Magnetic moments of La2Mn2RhSi5 (Ibam)

The starting structure is that of La2Rh3Si5 (Ibam), with the Rh on one of its sites replaced by Mn.

VASP relaxed the atoms and the lattice in PBE, with PBE PAW potentials (Si, Mn_pv, Rh_pv, La), a 520 eV cutoff, Gaussian smearing of 0.1 eV and 5×5×5 k-points along the computed cell's own vectors. The spins are collinear and spin–orbit coupling is left out, so no moment has an orbital part. An atom's moment is the part within a sphere round it, so the atoms' moments needn't add up to the cell's. In a test, such moments on V to Ni lay typically 0.2 to 0.4 μB from measured ordered moments. In a test, a search of spin orders like the one below ended with antiparallel spins for three in four known antiferromagnets, and with parallel ones for seven in eight ferromagnets.

Computing times, on virtual CPUs of a shared server
Method | k-points | Work | Runs | Total CPU time
PBE (VASP) | 5×5×5 | 1 cell of 20 atoms, relaxed | 6 | 7.4 h
A total includes any relaxation, mostly from another method's geometry, and further runs for band edges, spin states, other properties or references, whose cells and meshes can differ.

The PBE formation energy is against the pure elements, each relaxed by the same method, and has no fitted corrections. In a test on known compounds, such values lay typically 0.05 eV per atom from measured enthalpies, and over 0.18 in one case of ten. It doesn't show whether the crystal is stable against other compounds.

The crystal is orthorhombic (Ibam). Its 20-atom cell in POSCAR format:
La2Mn2RhSi5
1.0
-4.9333 6.0555 2.8958
4.9333 -6.0555 2.8958
4.9333 6.0555 -2.8958
Si Mn Rh La
10 4 2 4
Direct
0.25 0.25 0
0.75 0.75 0
0.5319 0.25 0.2819
0.9681 0.25 0.7181
0.4681 0.75 0.7181
0.0319 0.75 0.2819
0.6033 0.838 0.4413
0.1033 0.662 0.7654
0.8967 0.338 0.2346
0.3967 0.162 0.5587
0.1395 0.9045 0.044
0.6395 0.5955 0.2351
0.3605 0.4045 0.7649
0.8605 0.0955 0.956
0.75 0.25 0.5
0.25 0.75 0.5
0.8666 0.7658 0.6324
0.1334 0.2342 0.3676
0.6334 0.2658 0.8992
0.3666 0.7342 0.1008

Spin moments in μB, in the same order of atoms:
PBE: −0.07 −0.07 −0.03 −0.03 −0.03 −0.03 −0.03 −0.03 −0.03 −0.03 2.19 2.19 2.19 2.19 −0.04 −0.04 −0.04 −0.04 −0.04 −0.04

Property | Method and value
Net spin moment of the 20-atom cell | PBE gives 8.15 μB
Formation energy | PBE gives −0.635 eV/atom
Volume | PBE gives 17.30 Å³ per atom

In PBE the state given has parallel spins, and no gap or one of under 0.1 eV. Its spins started with sizes of 4 μB on Mn. The crystal was first relaxed from a start with parallel spins, and two other patterns of signs were then tried at that geometry. The first state is the one given. The nearest other had antiparallel spins that cancel, and lay 22 meV per atom of Mn above it. An order that wasn't tried may lie lower. The relaxation kept the symmetry of the atoms and their starting spins. Any distortions of under 0.02 Å were then averaged out.